Relaxed structures: Ge

One point defect at a time was put into pure Ge: H interstitial; F interstitial. The perfect cell has 32 atoms. Its lattice was held, and the atoms relaxed.

A neutral F interstitial in Ge (Fd-3m), 32-atom cell, relaxed in PBEsol (GPAW):
{"group": "I-43m", "cell": {"a": 11.373}, "sites": [["F", "2a", 0, 0, 0], ["Ge", "8c", 0.1231, 0.1231, 0.1231], ["Ge", "8c", 0.249, 0.249, 0.249], ["Ge", "12d", 0, 0.25, 0.5], ["Ge", "12e", 0, 0, 0.2527], ["Ge", "24g", 0.1245, 0.3747, 0.3747]]}
